Orthorhombic Ge2S2TeSe from first principles

Ge2S2TeSe was modelled from SnSSe (Pmn21) by rearranging the S and Se atoms into a pattern of space group Pmc21, then replacing 50% of the Se by Te in an ordered pattern, then replacing Sn by Ge.

VASP relaxed the cell in r2SCAN+D3(BJ), with PBE PAW potentials (S, Ge_d, Se, Te), a 500 eV cutoff, Gaussian smearing of 0.1 eV. A copy was also relaxed with rev-vdW-DF2 (VASP).

Computing times, on virtual CPUs of a shared Intel Xeon server
Method | k-points | One run
r2SCAN+D3(BJ) (VASP) | 8×5×3 | 2.4 min on 6 CPUs
rev-vdW-DF2 (VASP) | 8×5×3 | 84 s on 12 CPUs
SCAN+rVV10 (VASP) | 8×5×3 | 6.3 min on 4 CPUs
HSE06+D3(BJ) (VASP) | 5×3×2 | 14 min on 16 CPUs
One run is the wall time to compute the 12-atom cell from scratch, at fixed geometry with those k-points, plus any analysis of its bands, orbitals and charges, which differs between methods.

The formation energy's elemental references include the S8 molecule. The density of states is a broadened average over interpolated bands, and can be 20% or more from the value at the Fermi level itself.

The crystal is orthorhombic (Pmc21). Its primitive cell in POSCAR format:
Ge2S2TeSe
1.0
3.4927 0 0
0 6.2345 0
0 0 12.6244
S Te Se Ge
4 2 2 4
Direct
0 0.1127 0.5955
0 0.734 0.8856
0 0.3957 0.0955
0 0.7743 0.3856
0.5 0.8987 0.1332
0.5 0.6097 0.6332
0.5 0.2717 0.3672
0.5 0.2366 0.8672
0 0.0776 0.9858
0.5 0.9419 0.4921
0 0.4308 0.4858
0.5 0.5664 0.9921

Method | Formation energy (eV/atom) | Volume per atom (Å³) | Density of states within 0.4 eV of E_F (states/eV per atom)
r2SCAN+D3(BJ) | −0.164 | 22.91 | 0.20
rev-vdW-DF2 | −0.156 | 22.89 | 0.30

It has no band gap in r2SCAN+D3(BJ), and the states at the Fermi level are mainly Te p, S p and Ge s.